Relaxed structures: TiSi4C5

Biaxial strain was applied to TiSi4C5 in the (001) plane. Positive strain is tensile. Indices refer to the conventional cell of the ordered crystal (I-4). The atoms and the rest of the lattice relaxed, so that the only stress is the imposed one.

TiSi4C5 (I-4), relaxed in MS0 (VASP):
{"group": "I-4", "cell": {"a": 7.007, "c": 4.451}, "sites": [["C", "2c", 0, 0.5, 0.25], ["C", "8g", 0.1063, 0.2107, 0.732], ["Si", "8g", 0.0997, 0.6974, 0.5007], ["Ti", "2a", 0, 0, 0]]}

TiSi4C5 (I-4), relaxed in revTPSS (VASP):
{"group": "I-4", "cell": {"a": 6.996, "c": 4.449}, "sites": [["C", "2c", 0, 0.5, 0.25], ["C", "8g", 0.1063, 0.2108, 0.7319], ["Si", "8g", 0.0997, 0.6973, 0.5003], ["Ti", "2a", 0, 0, 0]]}

TiSi4C5 (I-4), +1.2% biaxial strain in the (001) plane, relaxed in r2SCAN (our DFT code):
{"group": "I-4", "cell": {"a": 7.08, "c": 4.398}, "sites": [["C", "2c", 0, 0.5, 0.25], ["C", "8g", 0.1062, 0.2102, 0.7337], ["Si", "8g", 0.0994, 0.6977, 0.5008], ["Ti", "2a", 0, 0, 0]]}

TiSi4C5 (I-4), +1.2% biaxial strain in the (001) plane, relaxed in PBEsol (our DFT code):
{"group": "I-4", "cell": {"a": 7.071, "c": 4.389}, "sites": [["C", "2c", 0, 0.5, 0.25], ["C", "8g", 0.1058, 0.2096, 0.7347], ["Si", "8g", 0.0994, 0.6978, 0.5003], ["Ti", "2a", 0, 0, 0]]}

TiSi4C5 (I-4), +1.2% biaxial strain in the (001) plane, relaxed in MS0 (VASP):
{"group": "I-4", "cell": {"a": 7.09, "c": 4.405}, "sites": [["C", "2c", 0, 0.5, 0.25], ["C", "8g", 0.1065, 0.2107, 0.7326], ["Si", "8g", 0.0994, 0.6975, 0.5009], ["Ti", "2a", 0, 0, 0]]}

TiSi4C5 (I-4), +1.2% biaxial strain in the (001) plane, relaxed in revTPSS (VASP):
{"group": "I-4", "cell": {"a": 7.08, "c": 4.396}, "sites": [["C", "2c", 0, 0.5, 0.25], ["C", "8g", 0.1066, 0.2108, 0.7326], ["Si", "8g", 0.0994, 0.6975, 0.5004], ["Ti", "2a", 0, 0, 0]]}

TiSi4C5 (I-4), +2.4% biaxial strain in the (001) plane, relaxed in r2SCAN (our DFT code):
{"group": "I-4", "cell": {"a": 7.164, "c": 4.348}, "sites": [["C", "2c", 0, 0.5, 0.25], ["C", "8g", 0.1063, 0.2102, 0.7344], ["Si", "8g", 0.0991, 0.6979, 0.501], ["Ti", "2a", 0, 0, 0]]}

TiSi4C5 (I-4), +2.4% biaxial strain in the (001) plane, relaxed in PBEsol (our DFT code):
{"group": "I-4", "cell": {"a": 7.154, "c": 4.335}, "sites": [["C", "2c", 0, 0.5, 0.25], ["C", "8g", 0.106, 0.2097, 0.7354], ["Si", "8g", 0.0991, 0.698, 0.5005], ["Ti", "2a", 0, 0, 0]]}

TiSi4C5 (I-4), +2.4% biaxial strain in the (001) plane, relaxed in MS0 (VASP):
{"group": "I-4", "cell": {"a": 7.175, "c": 4.357}, "sites": [["C", "2c", 0, 0.5, 0.25], ["C", "8g", 0.1066, 0.2108, 0.7333], ["Si", "8g", 0.0992, 0.6977, 0.5011], ["Ti", "2a", 0, 0, 0]]}

TiSi4C5 (I-4), +2.4% biaxial strain in the (001) plane, relaxed in revTPSS (VASP):
{"group": "I-4", "cell": {"a": 7.164, "c": 4.341}, "sites": [["C", "2c", 0, 0.5, 0.25], ["C", "8g", 0.1068, 0.2109, 0.7333], ["Si", "8g", 0.0991, 0.6977, 0.5006], ["Ti", "2a", 0, 0, 0]]}

TiSi4C5 (I-4), +3.6% biaxial strain in the (001) plane, relaxed in r2SCAN (our DFT code):
{"group": "I-4", "cell": {"a": 7.248, "c": 4.297}, "sites": [["C", "2c", 0, 0.5, 0.25], ["C", "8g", 0.1065, 0.2102, 0.735], ["Si", "8g", 0.0989, 0.6981, 0.5012], ["Ti", "2a", 0, 0, 0]]}

TiSi4C5 (I-4), +3.6% biaxial strain in the (001) plane, relaxed in PBEsol (our DFT code):
{"group": "I-4", "cell": {"a": 7.238, "c": 4.278}, "sites": [["C", "2c", 0, 0.5, 0.25], ["C", "8g", 0.1062, 0.2098, 0.7362], ["Si", "8g", 0.0988, 0.6982, 0.5007], ["Ti", "2a", 0, 0, 0]]}

TiSi4C5 (I-4), +3.6% biaxial strain in the (001) plane, relaxed in MS0 (VASP):
{"group": "I-4", "cell": {"a": 7.259, "c": 4.308}, "sites": [["C", "2c", 0, 0.5, 0.25], ["C", "8g", 0.1067, 0.2109, 0.734], ["Si", "8g", 0.0989, 0.6979, 0.5013], ["Ti", "2a", 0, 0, 0]]}

TiSi4C5 (I-4), +3.6% biaxial strain in the (001) plane, relaxed in revTPSS (VASP):
{"group": "I-4", "cell": {"a": 7.248, "c": 4.283}, "sites": [["C", "2c", 0, 0.5, 0.25], ["C", "8g", 0.1069, 0.2109, 0.734], ["Si", "8g", 0.0988, 0.6979, 0.5008], ["Ti", "2a", 0, 0, 0]]}

TiSi4C5 (I-4), +3.6% biaxial strain in the (001) plane, other dimensions held, relaxed in r2SCAN (our DFT code):
{"group": "I-4", "cell": {"a": 7.248, "c": 4.445}, "sites": [["C", "2c", 0, 0.5, 0.25], ["C", "8g", 0.1061, 0.2099, 0.7345], ["Si", "8g", 0.0993, 0.6979, 0.5013], ["Ti", "2a", 0, 0, 0]]}

TiSi4C5 (I-4), +3.6% biaxial strain in the (001) plane, other dimensions held, relaxed in PBEsol (our DFT code):
{"group": "I-4", "cell": {"a": 7.238, "c": 4.441}, "sites": [["C", "2c", 0, 0.5, 0.25], ["C", "8g", 0.1058, 0.2094, 0.7355], ["Si", "8g", 0.0993, 0.698, 0.5009], ["Ti", "2a", 0, 0, 0]]}

TiSi4C5 (I-4), +3.6% biaxial strain in the (001) plane, other dimensions held, relaxed in MS0 (VASP):
{"group": "I-4", "cell": {"a": 7.259, "c": 4.452}, "sites": [["C", "2c", 0, 0.5, 0.25], ["C", "8g", 0.1064, 0.2106, 0.7334], ["Si", "8g", 0.0993, 0.6977, 0.5014], ["Ti", "2a", 0, 0, 0]]}

TiSi4C5 (I-4), +3.6% biaxial strain in the (001) plane, other dimensions held, relaxed in revTPSS (VASP):
{"group": "I-4", "cell": {"a": 7.248, "c": 4.449}, "sites": [["C", "2c", 0, 0.5, 0.25], ["C", "8g", 0.1065, 0.2106, 0.7334], ["Si", "8g", 0.0993, 0.6976, 0.5011], ["Ti", "2a", 0, 0, 0]]}
